Relaxed structures: YNbO4

Films of YNbO4 were cut with (010) or (110) faces. Each has the bulk's composition, and bare surfaces. The in-plane lattice was held at the bulk's, and all atoms relaxed.

The (110) surface of YNbO4 (C2/c), 9.5 Å film, relaxed in PBEsol (Quantum ESPRESSO):
24
Lattice="5.057 0.0001 0 -2.308 6.0544 0 0 0 21.2435" pbc="T T F"
O 0.316 2.969 6.355
Y 3.932 1.247 6.821
O 2.491 5.24 6.962
O 0.028 5.742 7.236
Nb 1.247 3.917 7.617
O 2.579 2.56 7.909
O -0.062 1.27 8.624
Nb -1.191 5.826 8.71
O 0.08 4.012 9.185
O 2.647 4.633 9.6
O 2.29 0.549 9.924
Y 3.546 2.507 10.039
Y 1.071 5.035 11.205
O 4.634 0.938 11.32
O 1.969 2.909 11.644
O -0.52 3.53 12.059
Nb 0.751 1.716 12.534
O 1.929 0.217 12.62
O 2.037 4.982 13.335
Nb 3.369 3.624 13.627
O -0.468 1.799 14.007
O 2.126 2.302 14.282
Y 2.993 0.24 14.423
O -0.756 4.573 14.889
